Crystal record: In2Al2As3Bi (Pmm2)

In2Al2As3Bi was derived from In2Al2As3Sb (Pmm2; itself made from AlAs by substitution) by replacing Sb by Bi.

How was it computed?
Structure relaxed by r2SCAN in our DFT code. Also run on that structure: the hybrid HSE06 (our DFT code).

Computing times, on virtual CPUs of a shared AMD EPYC server
Method | k-points | One run
r2SCAN (our DFT code) | 9×9×3 | 2.2 min on 1 CPU
TASK (VASP) | 9×9×3 | not given
r2SCAN+SOC (our DFT code) | 9×9×3 | 3.7 min on 2 CPUs
HSE06 (our DFT code) | 5×5×2 | 2.1 min on 2 CPUs
One run is the wall time to compute the 8-atom cell from scratch, at fixed geometry with those k-points, plus any analysis of its bands, orbitals and charges, which differs between methods.

Spin-orbit coupling is left out of the properties listed below, though the crystal holds Bi. For the thermal conductivity, force constants were fitted to randomly displaced supercells, with k-meshes of their own, for the phonons' Boltzmann equation with three-phonon, four-phonon and isotope scattering. The crystal is perfect, ordered and at its 0 K volume, and conduction and scattering by electrons are left out. With r2SCAN or PBEsol, half of about 90 measured crystals came within a fifth and nine in ten within a factor of 2, not counting the softest and most anharmonic, for which no value is given. Where a gap was too narrow for Born charges, long-range dipole forces are left out, which in tests changed a value by up to about 10%. A random alloy can conduct several times less than an ordered one, and tens of times less if its masses differ widely. A learned potential lacks long-range dipole forces, and is typically 10 to 25% from DFT.

Where are the atoms?
data_In2Al2As3Bi
_symmetry_space_group_name_H-M 'Pmm2'
_symmetry_Int_Tables_number 25
_cell_length_a 4.253
_cell_length_b 4.287
_cell_length_c 12.147
_cell_angle_alpha 90
_cell_angle_beta 90
_cell_angle_gamma 90
loop_
_atom_site_label
_atom_site_fract_x
_atom_site_fract_y
_atom_site_fract_z
Al1 0 0 0.9933
Al2 0 0 0.5191
As1 0.5 0 0.1015
As2 0.5 0 0.6286
As3 0 0.5 0.8864
In1 0.5 0.5 0.2296
In2 0.5 0.5 0.7573
Bi1 0 0.5 0.3843

What does the calculation predict?
Property | r2SCAN | HSE06
Band gap (eV) | 0.04 | 0.24
Formation energy (eV/atom) | −0.345 | n/a
Volume per atom (Å³) | 27.68 | n/a
Mean lattice thermal conductivity at 300 K (W/(m K)) | 9.9 | n/a

The machine-learned potential PET-OMat-S disagrees on the mean lattice thermal conductivity at 300 K, giving 6.1 W/(m K). TASK in the program VASP disagrees on the band gap, giving 0.60 eV. The tight-binding model GFN1-xTB has no result, as it failed a test of convergence.

What is known of its stability?
At 0 K, r2SCAN finds no imaginary vibration at the zone centre.